Crystal record: HfTiV2N4 (Pmm2)

The starting structure is that of TiN (Fm-3m), with 1/2 of the Ti replaced by V and 1/4 of the Ti replaced by Hf in one ordered arrangement.

The geometry is from r2SCAN (VASP, 520 eV cutoff) under symmetry constraints. Values from PBEsol (VASP) and the machine-learned potential PET-OMat-S follow a separate relaxation.

Computing times, on virtual CPUs of a shared Intel Xeon server
Method | k-points | One run
r2SCAN (VASP) | 12×9×6 | 4.8 min on 2 CPUs
PBEsol (VASP) | 12×9×6 | 2 min on 2 CPUs
TPSS (VASP) | 12×9×6 | 7.3 min on 2 CPUs
PET-OMat-S | n/a | under 1 s on 1 CPU
One run is the wall time to compute the 8-atom cell from scratch, at fixed geometry with those k-points, plus any analysis of its bands, orbitals and charges, which differs between methods.

A machine-learned potential finds that this structure, once disturbed, distorts and gains at least 18 meV per atom. The density of states is a broadened average over interpolated bands, and can be 20% or more from the value at the Fermi level itself. The k-mesh alone can make changes of about 3% in the density of states, so its trend here is hardly resolved.

Property | r2SCAN | PBEsol | PET-OMat-S
Formation energy (eV/atom) | −1.564 | −1.546 | −1.391
Volume per atom (Å³) | 9.71 | 9.49 | 9.88
Density of states at E_F (states/eV per atom) | 0.59 | 0.61 | n/a

It has no band gap in r2SCAN, and the states at the Fermi level are mainly V d. The tight-binding model GFN1-xTB disagrees on the volume per atom, giving 8.63 Å³.

At 0 K, PET-OMat-S finds it unstable, with imaginary vibration at the zone centre (down to 208i cm⁻¹).

The crystal is orthorhombic (Pmm2). Its primitive cell in extended XYZ format, in Å:
8
Lattice="0 0 -3.0251 0 4.2762 0 6.0063 0 0" pbc="T T T"
N 3.061 2.138 0
N 4.491 0 -1.513
N 5.956 2.138 0
N 1.49 0 -1.513
Ti 5.885 0 0
V 3.14 0 0
V 4.476 2.138 -1.513
Hf 1.532 2.138 -1.513